Relaxed structures: Cu2ZnSnS4

The Cu and Sn atoms of Cu2ZnSnS4 were arranged in different patterns on the sites that they share. All patterns used one cell of 16 atoms with 6 of these sites, and the atoms and the lattice relaxed.

Cu2ZnSnS4 (Fmm2), relaxed in r2SCAN (VASP):
{"group": "Fmm2", "cell": {"a": 7.639, "b": 7.641, "c": 10.854}, "sites": [["Cu", "8b", 0.25, 0.25, 0.2499], ["S", "8c", 0, 0.2425, 0.8673], ["S", "8d", 0.2426, 0, 0.1328], ["Sn", "4a", 0, 0, 0.5], ["Zn", "4a", 0, 0, 0.0001]]}

Cu2ZnSnS4 (Fmm2), relaxed in PBEsol (VASP):
{"group": "Fmm2", "cell": {"a": 7.6, "b": 7.602, "c": 10.765}, "sites": [["Cu", "8b", 0.25, 0.25, 0.25], ["S", "8c", 0, 0.241, 0.8654], ["S", "8d", 0.241, 0, 0.1346], ["Sn", "4a", 0, 0, 0.5], ["Zn", "4a", 0, 0, 0]]}

Cu2ZnSnS4 (started in Fmm2), relaxed in LDA (SIESTA):
{"group": "I-42m", "cell": {"a": 5.348, "c": 10.719}, "sites": [["Cu", "4d", 0, 0.5, 0.25], ["S", "8i", 0.2397, 0.2397, 0.1356], ["Sn", "2b", 0, 0, 0.5], ["Zn", "2a", 0, 0, 0]]}

Cu2ZnSnS4 (C2), relaxed in PBEsol (VASP):
{"group": "C2", "cell": {"a": 7.603, "b": 10.76, "c": 5.376, "beta": 134.99}, "sites": [["Cu", "2a", 0, 0.5, 0], ["Cu", "2b", 0, 0.25, 0.5], ["S", "4c", 0.232, 0.3798, 0.9728], ["S", "4c", 0.2407, 0.1202, 0.5087], ["Sn", "2b", 0, 0.75, 0.5], ["Zn", "2a", 0, 0, 0]]}

Cu2ZnSnS4 (C2), relaxed in LDA (SIESTA):
{"group": "C2", "cell": {"a": 7.569, "b": 10.706, "c": 5.352, "beta": 134.99}, "sites": [["Cu", "2a", 0, 0.4997, 0], ["Cu", "2b", 0, 0.25, 0.5], ["S", "4c", 0.2298, 0.3804, 0.4904], ["S", "4c", 0.2396, 0.1196, 0.9693], ["Sn", "2b", 0, 0.7501, 0.5], ["Zn", "2a", 0, 0.0002, 0]]}

Cu2ZnSnS4 (Aem2), relaxed in PBEsol (VASP):
{"group": "Aem2", "cell": {"a": 7.646, "b": 7.666, "c": 10.719}, "sites": [["Cu", "4a", 0, 0, 0.0086], ["Cu", "4c", 0.24, 0.25, 0.2504], ["S", "4c", 0.0105, 0.25, 0.1203], ["S", "4c", 0.4999, 0.25, 0.6419], ["S", "8d", 0.228, 0.0055, 0.37], ["Sn", "4b", 0.5, 0, 0.4885], ["Zn", "4c", 0.2183, 0.25, 0.7503]]}

Cu2ZnSnS4 (Aem2), relaxed in LDA (SIESTA):
{"group": "Aem2", "cell": {"a": 7.622, "b": 7.645, "c": 10.638}, "sites": [["Cu", "4a", 0, 0, 0.0092], ["Cu", "4c", 0.2415, 0.25, 0.2499], ["S", "4c", 0.0118, 0.25, 0.1197], ["S", "4c", 0.4987, 0.25, 0.6443], ["S", "8d", 0.2254, 0.0063, 0.3694], ["Sn", "4b", 0.5, 0, 0.488], ["Zn", "4c", 0.2178, 0.25, 0.7503]]}

Cu2ZnSnS4 (Ama2), relaxed in r2SCAN (VASP):
{"group": "Ama2", "cell": {"a": 7.681, "b": 7.719, "c": 10.786}, "sites": [["Cu", "4a", 0, 0, 0.4872], ["Cu", "4b", 0.25, 0.2348, 0.2474], ["S", "4b", 0.25, 0.0036, 0.3756], ["S", "4b", 0.25, 0.4931, 0.3644], ["S", "8c", 0.0021, 0.2737, 0.1288], ["Sn", "4a", 0, 0, 0.0164], ["Zn", "4b", 0.25, 0.2717, 0.7513]]}

Cu2ZnSnS4 (Ama2), relaxed in PBEsol (VASP):
{"group": "Ama2", "cell": {"a": 7.61, "b": 7.689, "c": 10.691}, "sites": [["Cu", "4a", 0, 0, 0.486], ["Cu", "4b", 0.25, 0.2358, 0.2463], ["S", "4b", 0.25, 0.0041, 0.3739], ["S", "4b", 0.25, 0.4909, 0.3633], ["S", "8c", 0.0029, 0.2797, 0.1295], ["Sn", "4a", 0, 0, 0.0193], ["Zn", "4b", 0.25, 0.2667, 0.7523]]}

Cu2ZnSnS4 (Ama2), relaxed in LDA (SIESTA):
{"group": "Ama2", "cell": {"a": 7.578, "b": 7.688, "c": 10.578}, "sites": [["Cu", "4a", 0, 0, 0.4835], ["Cu", "4b", 0.25, 0.238, 0.2467], ["S", "4b", 0.25, 0.0041, 0.3715], ["S", "4b", 0.25, 0.4904, 0.3636], ["S", "8c", 0.0033, 0.2842, 0.1298], ["Sn", "4a", 0, 0, 0.0227], ["Zn", "4b", 0.25, 0.263, 0.7524]]}
